Relaxed structures: Mg2CdZnTe4

In Mg2CdZnTe4, every Te atom was replaced by O, S or Se. Each began in the structure of Mg2CdZnTe4, and the atoms and the lattice relaxed within its symmetry.

Mg2CdZnTe4 (P-4m2), relaxed in r2SCAN (our DFT code):
{"group": "P-4m2", "cell": {"a": 4.517, "c": 12.863}, "sites": [["Cd", "1d", 0, 0, 0.5], ["Mg", "2f", 0.5, 0.5, 0.2411], ["Te", "2g", 0, 0.5, 0.1134], ["Te", "2g", 0, 0.5, 0.6323], ["Zn", "1a", 0, 0, 0]]}

Mg2CdZnTe4 (P-4m2), relaxed in TM (VASP):
{"group": "P-4m2", "cell": {"a": 4.488, "c": 12.775}, "sites": [["Cd", "1d", 0, 0, 0.5], ["Mg", "2f", 0.5, 0.5, 0.2406], ["Te", "2g", 0, 0.5, 0.1127], ["Te", "2g", 0, 0.5, 0.6325], ["Zn", "1a", 0, 0, 0]]}

Mg2CdZnO4 (P-4m2), relaxed in TM (VASP):
{"group": "P-4m2", "cell": {"a": 3.313, "c": 9.42}, "sites": [["Cd", "1d", 0, 0, 0.5], ["Mg", "2f", 0.5, 0.5, 0.232], ["O", "2g", 0, 0.5, 0.1183], ["O", "2g", 0, 0.5, 0.6544], ["Zn", "1a", 0, 0, 0]]}

Mg2CdZnS4 (P-4m2), relaxed in PBEsol (our DFT code):
{"group": "P-4m2", "cell": {"a": 3.969, "c": 11.269}, "sites": [["Cd", "1d", 0, 0, 0.5], ["Mg", "2f", 0.5, 0.5, 0.2384], ["S", "2g", 0, 0.5, 0.1122], ["S", "2g", 0, 0.5, 0.6363], ["Zn", "1a", 0, 0, 0]]}

Mg2CdZnS4 (P-4m2), relaxed in TM (VASP):
{"group": "P-4m2", "cell": {"a": 3.974, "c": 11.277}, "sites": [["Cd", "1d", 0, 0, 0.5], ["Mg", "2f", 0.5, 0.5, 0.2373], ["S", "2g", 0, 0.5, 0.1128], ["S", "2g", 0, 0.5, 0.6389], ["Zn", "1a", 0, 0, 0]]}

Mg2CdZnSe4 (P-4m2), relaxed in PBEsol (our DFT code):
{"group": "P-4m2", "cell": {"a": 4.163, "c": 11.833}, "sites": [["Cd", "1d", 0, 0, 0.5], ["Mg", "2f", 0.5, 0.5, 0.2396], ["Se", "2g", 0, 0.5, 0.1128], ["Se", "2g", 0, 0.5, 0.6346], ["Zn", "1a", 0, 0, 0]]}

Mg2CdZnSe4 (P-4m2), relaxed in TM (VASP):
{"group": "P-4m2", "cell": {"a": 4.166, "c": 11.831}, "sites": [["Cd", "1d", 0, 0, 0.5], ["Mg", "2f", 0.5, 0.5, 0.2387], ["Se", "2g", 0, 0.5, 0.1132], ["Se", "2g", 0, 0.5, 0.6367], ["Zn", "1a", 0, 0, 0]]}
